Monoclinic V2TaCrC4 from first principles

V2TaCrC4 was built from V2TaMoC4 (C2/m; itself made from HfTaC2 by substitution) by replacing Mo by Cr.

We optimised the atoms and lattice with plane-wave PBEsol in VASP, keeping the symmetry. We then ran r2SCAN (our DFT code) on the result. For comparison we relaxed it with the machine-learned potential PET-OMat-S.

Computing times, on virtual CPUs of a shared Intel Xeon (Granite Rapids) server
Method | k-points | One run
PBEsol (VASP) | 12×12×7 | not given
r2SCAN (our DFT code) | 12×12×7 | 3.1 min on 4 CPUs
PET-OMat-S | n/a | under 1 s on 1 CPU
One run is the wall time to compute the 8-atom cell from scratch, at fixed geometry with those k-points, plus any analysis of its bands, orbitals and charges, which differs between methods.

The density of states is a broadened average over interpolated bands, and can be 20% or more from the value at the Fermi level itself. The formation energy's elemental references include diamond-cubic C. The spins were started parallel, and another order may lie lower.

The crystal is monoclinic, C2/m (No. 12), with a = 9.811 Å, b = 2.990 Å, c = 5.152 Å, β = 99.8°. Its sites are C 4i (0.874, 0, 0.114), 4i (0.631, 0, 0.367); V 4i (0.246, 0, 0.239); Cr 2b (0, 1/2, 0); Ta 2c (0, 0, 1/2).

Property | PBEsol | PET-OMat-S | r2SCAN
Formation energy (eV/atom) | −0.371 | −0.324 | n/a
Spin moment per atom (μB) | 0.15 | n/a | 0.16
Volume per atom (Å³) | 9.31 | 9.57 | n/a
Bulk modulus (GPa) | n/a | 251 | n/a
Density of states at E_F (states/eV per atom) | 0.50 | n/a | 0.32

It has no band gap in PBEsol, and the states at the Fermi level are mainly V d and Cr d.

At 0 K, PET-OMat-S finds it unstable, with imaginary vibration at the zone centre (down to 70i cm⁻¹).